Relaxed structures: NbSnS4

Sheets with different numbers of (100) layers were taken from layered NbSnS4, stacked as in the bulk. Indices refer to the conventional cell of the ordered crystal (C2/m). On the hexagonal axes of the simpler crystal in which Nb and Sn aren't told apart, (100) is of the type {0001}. Each sheet stands free in vacuum, and its atoms and in-plane lattice relaxed.

NbSnS4 (C2/m), relaxed in PBE+D3(BJ) (VASP):
{"group": "C2/m", "cell": {"a": 23.185, "b": 3.507, "c": 6.442, "beta": 105.65}, "sites": [["Nb", "4i", 0.1271, 0, 0.1274], ["S", "4i", 0.0599, 0, 0.3699], ["S", "4i", 0.0613, 0.5, 0.9094], ["S", "4i", 0.1897, 0, 0.8774], ["S", "4i", 0.1902, 0.5, 0.35], ["Sn", "4i", 0.1232, 0.5, 0.6243]]}

A sheet of NbSnS4 (C2/m), 1 layer, relaxed in PBE+D3(BJ) (VASP):
6
Lattice="6.4457 0 0 0 3.5065 0 0 0 15.9099" pbc="T T F"
S 1.965 0 6.468
S 5.534 1.753 6.561
Sn 3.261 1.753 7.783
Nb 0.004 0 8.132
S 4.418 0 9.376
S 1.136 1.753 9.436

A sheet of NbSnS4 (C2/m), 2 layers, relaxed in PBE+D3(BJ) (VASP):
12
Lattice="6.4474 0 0 0 3.5061 0 0 0 21.4884" pbc="T T F"
S 1.957 0 6.444
S 5.507 1.753 6.515
Sn 3.248 1.753 7.772
Nb 6.437 0 8.072
S 4.42 0 9.349
S 1.099 1.753 9.391
S 2.231 0 12.097
S 5.358 1.753 12.139
Nb 3.341 1.753 13.416
Sn 0.082 0 13.716
S 4.271 0 14.973
S 1.373 1.753 15.045
